Trigonal Sc3Rh4Zn from first principles

The starting structure is a calculated one from the Alexandria database (agm005948852).

How was it computed?
Structure relaxed by PBEsol in the program GPAW. Relaxed separately: the machine-learned potential PET-OMat-S.

Computing times, on virtual CPUs of a shared AMD EPYC server
Method | k-points | One run
PBEsol (GPAW) | 9×9×9 | 18 min on 8 CPUs
r2SCAN (VASP) | 9×9×9 | not given
HLE17 (VASP) | 9×9×9 | not given
PET-OMat-S | n/a | under 1 s on 1 CPU
One run is the wall time to compute the 8-atom cell from scratch, at fixed geometry with those k-points, plus any analysis of its bands, orbitals and charges, which differs between methods.

The density of states is a broadened average over interpolated bands, and can be 20% or more from the value at the Fermi level itself.

Where are the atoms?
The crystal is trigonal (R-3m). Its primitive cell in JSON:
{"lattice_angstrom": [[-4.4358, 0.0, 0.0], [2.2179, -3.8415, 0.0], [2.2179, 1.2805, 7.2291]], "species": ["Sc", "Sc", "Sc", "Zn", "Rh", "Rh", "Rh", "Rh"], "fractional": [[0.0, 0.0, 0.0], [0.4892, 0.2446, 0.7338], [0.5108, 0.7554, 0.2662], [0.0, 0.5, 0.5], [0.2481, 0.124, 0.3721], [0.7519, 0.876, 0.6279], [0.7513, 0.3757, 0.127], [0.2487, 0.6243, 0.873]]}

What is known of its stability?
At 0 K, PET-OMat-S finds no imaginary vibration in a supercell of 64 atoms.

What does the calculation predict?
Formation energy (eV/atom): PBEsol gives −0.907, PET-OMat-S gives −0.895
Volume per atom (Å³): PBEsol gives 15.40, PET-OMat-S gives 16.00
Bulk modulus (GPa): PET-OMat-S gives 140
Density of states at E_F (states/eV per atom): PBEsol gives 0.30

It has no band gap in PBEsol, and the states at the Fermi level are mainly Rh d and Sc d.